Relaxed structures: Ga5AlAsSb5

One point defect at a time was put into Ga5AlAsSb5: Ga-on-Sb antisite (site 5 of 5); Ga interstitial. The perfect cell has 24 atoms. Its lattice was held, and the atoms relaxed.

Ga5AlAsSb5 (Pmm2), relaxed in PBEsol (VASP):
{"group": "Pmm2", "cell": {"a": 4.282, "b": 4.284, "c": 18.045}, "sites": [["Al", "1b", 0, 0.5, 0.5101], ["As", "1d", 0.5, 0.5, 0.5833], ["Ga", "1b", 0, 0.5, 0.1684], ["Ga", "1b", 0, 0.5, 0.8277], ["Ga", "1c", 0.5, 0, 0.3386], ["Ga", "1c", 0.5, 0, 0.6577], ["Ga", "1c", 0.5, 0, 0.998], ["Sb", "1a", 0, 0, 0.0832], ["Sb", "1a", 0, 0, 0.4237], ["Sb", "1a", 0, 0, 0.7428], ["Sb", "1d", 0.5, 0.5, 0.2535], ["Sb", "1d", 0.5, 0.5, 0.9129]]}

A neutral Ga-on-Sb antisite (site 5 of 5) in Ga5AlAsSb5 (Pmm2), 24-atom cell, relaxed in PBEsol (VASP):
24
Lattice="-4.2817 4.2841 0 -4.2817 -4.2841 0 4.2817 0 18.0451" pbc="T T T"
Sb -6.423 0 1.449
Sb -2.141 0 1.449
Ga -2.15 -2.142 3.013
Ga -2.132 2.142 3.013
Sb -4.282 -2.142 4.561
Sb -4.282 2.142 4.552
Ga -4.282 0.006 6.107
Ga 0 -0.006 6.107
Sb -6.423 0 7.644
Sb -2.141 0 7.644
Al -2.146 -2.142 9.213
Al -2.136 2.142 9.213
As 0 -2.142 10.535
As 0 2.142 10.543
Ga -4.282 0.01 11.888
Ga 0 -0.01 11.888
Sb -2.141 0 13.456
Sb 2.141 0 13.456
Ga -2.248 -2.142 15.012
Ga -2.034 2.142 15.012
Sb 0 -2.142 16.487
Ga 0 2.142 16.479
Ga 0 0.115 17.934
Ga 0 4.169 17.934

A neutral Ga interstitial in Ga5AlAsSb5 (Pmm2), 24-atom cell, relaxed in PBEsol (VASP):
25
Lattice="-4.2817 4.2841 0 -4.2817 -4.2841 0 4.2817 0 18.0451" pbc="T T T"
Sb -6.423 0 1.449
Sb -2.141 0 1.449
Ga -2.112 -2.142 2.957
Ga -2.17 2.142 2.957
Sb -4.282 -2.142 4.436
Sb -4.282 2.142 4.536
Ga -4.282 -0.078 6.042
Ga 0 0.078 6.042
Sb -6.423 0 7.676
Sb -2.141 0 7.676
Ga -4.282 2.142 7.697
Al -2.201 -2.142 9.335
Al -2.081 2.142 9.335
As 0 -2.142 10.594
As 0 2.142 10.639
Ga -4.282 0.007 11.914
Ga 0 -0.007 11.914
Sb -2.141 0 13.427
Sb 2.141 0 13.427
Ga -2.156 -2.142 14.939
Ga -2.125 2.142 14.939
Sb 0 -2.142 16.441
Sb 0 2.142 16.481
Ga 0 -4.267 17.971
Ga 0 -0.017 17.971
